Relaxed structures: Ga5Al3N8

Biaxial strain was applied to Ga5Al3N8 in the (001) plane. Positive strain is tensile. Indices refer to the conventional cell of the ordered crystal (Cm). On the hexagonal axes of the simpler crystal in which Al and Ga aren't told apart, (001) is of the type {0001}. The atoms and the rest of the lattice relaxed, so that the only stress is the imposed one.

Ga5Al3N8 (Cm), relaxed in PBE (VASP):
{"group": "Cm", "cell": {"a": 11.02, "b": 6.368, "c": 5.168, "beta": 90.04}, "sites": [["Al", "2a", 0.0009, 0.5, 0.4968], ["Al", "2a", 0.1661, 0.5, 0.9975], ["Al", "2a", 0.1671, 0, 0.9974], ["Ga", "2a", 0.0006, 0, 0.4964], ["Ga", "4b", 0.2491, 0.2504, 0.4965], ["Ga", "4b", 0.417, 0.2486, 0.9967], ["N", "2a", 0.0038, 0, 0.1151], ["N", "2a", 0.0042, 0.5, 0.1275], ["N", "2a", 0.1628, 0.5, 0.627], ["N", "2a", 0.167, 0, 0.6291], ["N", "4b", 0.2461, 0.2503, 0.1127], ["N", "4b", 0.4183, 0.244, 0.6142]]}

Ga5Al3N8 (Cm), -2.4% biaxial strain in the (001) plane, relaxed in PBE (VASP):
{"group": "Cm", "cell": {"a": 10.755, "b": 6.215, "c": 5.226, "beta": 90.05}, "sites": [["Al", "2a", 0.001, 0.5, 0.4944], ["Al", "2a", 0.166, 0.5, 0.9952], ["Al", "2a", 0.1671, 0, 0.9948], ["Ga", "2a", 0.0006, 0, 0.4931], ["Ga", "4b", 0.2489, 0.2504, 0.4933], ["Ga", "4b", 0.417, 0.2485, 0.9933], ["N", "2a", 0.0037, 0, 0.118], ["N", "2a", 0.0041, 0.5, 0.1308], ["N", "2a", 0.1628, 0.5, 0.6302], ["N", "2a", 0.1669, 0, 0.6324], ["N", "4b", 0.2462, 0.2503, 0.1155], ["N", "4b", 0.4183, 0.2441, 0.617]]}

Ga5Al3N8 (Cm), -1.2% biaxial strain in the (001) plane, relaxed in PBE (VASP):
{"group": "Cm", "cell": {"a": 10.888, "b": 6.291, "c": 5.197, "beta": 90.05}, "sites": [["Al", "2a", 0.0009, 0.5, 0.4956], ["Al", "2a", 0.1661, 0.5, 0.9964], ["Al", "2a", 0.1671, 0, 0.9961], ["Ga", "2a", 0.0006, 0, 0.4948], ["Ga", "4b", 0.249, 0.2504, 0.495], ["Ga", "4b", 0.417, 0.2485, 0.9951], ["N", "2a", 0.0037, 0, 0.1165], ["N", "2a", 0.0042, 0.5, 0.1291], ["N", "2a", 0.1628, 0.5, 0.6286], ["N", "2a", 0.1669, 0, 0.6307], ["N", "4b", 0.2462, 0.2503, 0.1141], ["N", "4b", 0.4183, 0.2441, 0.6156]]}

Ga5Al3N8 (Cm), +1.2% biaxial strain in the (001) plane, relaxed in PBE (VASP):
{"group": "Cm", "cell": {"a": 11.152, "b": 6.444, "c": 5.14, "beta": 90.04}, "sites": [["Al", "2a", 0.0009, 0.5, 0.498], ["Al", "2a", 0.1661, 0.5, 0.9987], ["Al", "2a", 0.167, 0, 0.9986], ["Ga", "2a", 0.0006, 0, 0.498], ["Ga", "4b", 0.2491, 0.2504, 0.498], ["Ga", "4b", 0.417, 0.2487, 0.9982], ["N", "2a", 0.0038, 0, 0.1137], ["N", "2a", 0.0042, 0.5, 0.126], ["N", "2a", 0.1627, 0.5, 0.6255], ["N", "2a", 0.167, 0, 0.6276], ["N", "4b", 0.2461, 0.2503, 0.1114], ["N", "4b", 0.4184, 0.244, 0.613]]}

Ga5Al3N8 (Cm), +2.4% biaxial strain in the (001) plane, relaxed in PBE (VASP):
{"group": "Cm", "cell": {"a": 11.284, "b": 6.521, "c": 5.111, "beta": 90.04}, "sites": [["Al", "2a", 0.0008, 0.5, 0.4991], ["Al", "2a", 0.1661, 0.5, 0.9998], ["Al", "2a", 0.167, 0, 0.9997], ["Ga", "2a", 0.0006, 0, 0.4994], ["Ga", "4b", 0.2491, 0.2504, 0.4994], ["Ga", "4b", 0.417, 0.2487, 0.9996], ["N", "2a", 0.0038, 0, 0.1125], ["N", "2a", 0.0043, 0.5, 0.1245], ["N", "2a", 0.1627, 0.5, 0.6241], ["N", "2a", 0.167, 0, 0.6262], ["N", "4b", 0.246, 0.2503, 0.1102], ["N", "4b", 0.4184, 0.2439, 0.6117]]}

Ga5Al3N8 (Cm), +2.4% biaxial strain in the (001) plane, other dimensions held, relaxed in PBE (VASP):
{"group": "Cm", "cell": {"a": 11.284, "b": 6.521, "c": 5.168, "beta": 90.05}, "sites": [["Al", "2a", 0.0008, 0.5, 0.4982], ["Al", "2a", 0.1661, 0.5, 0.9989], ["Al", "2a", 0.167, 0, 0.9987], ["Ga", "2a", 0.0006, 0, 0.4983], ["Ga", "4b", 0.2491, 0.2503, 0.4984], ["Ga", "4b", 0.417, 0.2487, 0.9985], ["N", "2a", 0.0039, 0, 0.1135], ["N", "2a", 0.0043, 0.5, 0.1256], ["N", "2a", 0.1627, 0.5, 0.6252], ["N", "2a", 0.167, 0, 0.6273], ["N", "4b", 0.246, 0.2503, 0.1111], ["N", "4b", 0.4184, 0.2439, 0.6127]]}
